Relaxed structures: RuCoNiSi6

In RuCoNiSi6, every Si atom was replaced by Al or Ge. Each began in the structure of RuCoNiSi6, and the atoms and the lattice relaxed within its symmetry.

RuCoNiAl6 (P3m1), held on the lattice of RuCoNiSi6, relaxed in PBEsol (VASP):
{"group": "P3m1", "cell": {"a": 3.823, "c": 9.517}, "sites": [["Al", "1a", 0, 0, 0.2491], ["Al", "1a", 0, 0, 0.7614], ["Al", "1b", "1/3", "2/3", 0.0865], ["Al", "1b", "1/3", "2/3", 0.5715], ["Al", "1c", "2/3", "1/3", 0.4057], ["Al", "1c", "2/3", "1/3", 0.9253], ["Co", "1b", "1/3", "2/3", 0.3301], ["Ni", "1a", 0, 0, 0.0049], ["Ru", "1c", "2/3", "1/3", 0.6655]]}
